Relaxed structures: Sc2TeSe

Biaxial strain was applied to Sc2TeSe in the (0001) plane. Positive strain is tensile. The atoms and the rest of the lattice relaxed, so that the only stress is the imposed one.

Sc2TeSe (P3m1), -1.6% biaxial strain in the (0001) plane, relaxed in PBE+D3(BJ):
{"group": "P3m1", "cell": {"a": 3.783, "c": 22.662}, "sites": [["Sc", "1a", 0, 0, 0.4486], ["Sc", "1a", 0, 0, 0.7199], ["Sc", "1b", "1/3", "2/3", 0.1369], ["Sc", "1b", "1/3", "2/3", 0.8673], ["Sc", "1c", "2/3", "1/3", 0.2812], ["Sc", "1c", "2/3", "1/3", 0.5531], ["Se", "1a", 0, 0, 0.2115], ["Se", "1a", 0, 0, 0.9293], ["Se", "1c", "2/3", "1/3", 0.7904], ["Te", "1b", "1/3", "2/3", 0.3634], ["Te", "1b", "1/3", "2/3", 0.6381], ["Te", "1c", "2/3", "1/3", 0.0603]]}

Sc2TeSe (P3m1), -0.8% biaxial strain in the (0001) plane, relaxed in PBE+D3(BJ):
{"group": "P3m1", "cell": {"a": 3.814, "c": 22.517}, "sites": [["Sc", "1a", 0, 0, 0.4483], ["Sc", "1a", 0, 0, 0.7194], ["Sc", "1b", "1/3", "2/3", 0.1371], ["Sc", "1b", "1/3", "2/3", 0.8671], ["Sc", "1c", "2/3", "1/3", 0.2817], ["Sc", "1c", "2/3", "1/3", 0.5535], ["Se", "1a", 0, 0, 0.2119], ["Se", "1a", 0, 0, 0.9287], ["Se", "1c", "2/3", "1/3", 0.79], ["Te", "1b", "1/3", "2/3", 0.3636], ["Te", "1b", "1/3", "2/3", 0.6379], ["Te", "1c", "2/3", "1/3", 0.0608]]}

Sc2TeSe (P3m1), +0.8% biaxial strain in the (0001) plane, relaxed in PBE+D3(BJ):
{"group": "P3m1", "cell": {"a": 3.875, "c": 22.221}, "sites": [["Sc", "1a", 0, 0, 0.4478], ["Sc", "1a", 0, 0, 0.7184], ["Sc", "1b", "1/3", "2/3", 0.1379], ["Sc", "1b", "1/3", "2/3", 0.8665], ["Sc", "1c", "2/3", "1/3", 0.2826], ["Sc", "1c", "2/3", "1/3", 0.5542], ["Se", "1a", 0, 0, 0.2129], ["Se", "1a", 0, 0, 0.9273], ["Se", "1c", "2/3", "1/3", 0.789], ["Te", "1b", "1/3", "2/3", 0.3642], ["Te", "1b", "1/3", "2/3", 0.6374], ["Te", "1c", "2/3", "1/3", 0.0618]]}

Sc2TeSe (P3m1), +1.6% biaxial strain in the (0001) plane, relaxed in PBE+D3(BJ):
{"group": "P3m1", "cell": {"a": 3.906, "c": 22.071}, "sites": [["Sc", "1a", 0, 0, 0.4474], ["Sc", "1a", 0, 0, 0.7179], ["Sc", "1b", "1/3", "2/3", 0.1382], ["Sc", "1b", "1/3", "2/3", 0.8663], ["Sc", "1c", "2/3", "1/3", 0.2831], ["Sc", "1c", "2/3", "1/3", 0.5546], ["Se", "1a", 0, 0, 0.2134], ["Se", "1a", 0, 0, 0.9266], ["Se", "1c", "2/3", "1/3", 0.7885], ["Te", "1b", "1/3", "2/3", 0.3645], ["Te", "1b", "1/3", "2/3", 0.6371], ["Te", "1c", "2/3", "1/3", 0.0623]]}

Sc2TeSe (P3m1), +1.6% biaxial strain in the (0001) plane, other dimensions held, relaxed in PBE+D3(BJ):
{"group": "P3m1", "cell": {"a": 3.906, "c": 22.37}, "sites": [["Sc", "1a", 0, 0, 0.4477], ["Sc", "1a", 0, 0, 0.717], ["Sc", "1b", "1/3", "2/3", 0.1397], ["Sc", "1b", "1/3", "2/3", 0.8648], ["Sc", "1c", "2/3", "1/3", 0.284], ["Sc", "1c", "2/3", "1/3", 0.5543], ["Se", "1a", 0, 0, 0.2146], ["Se", "1a", 0, 0, 0.9245], ["Se", "1c", "2/3", "1/3", 0.7872], ["Te", "1b", "1/3", "2/3", 0.3649], ["Te", "1b", "1/3", "2/3", 0.6367], ["Te", "1c", "2/3", "1/3", 0.0645]]}
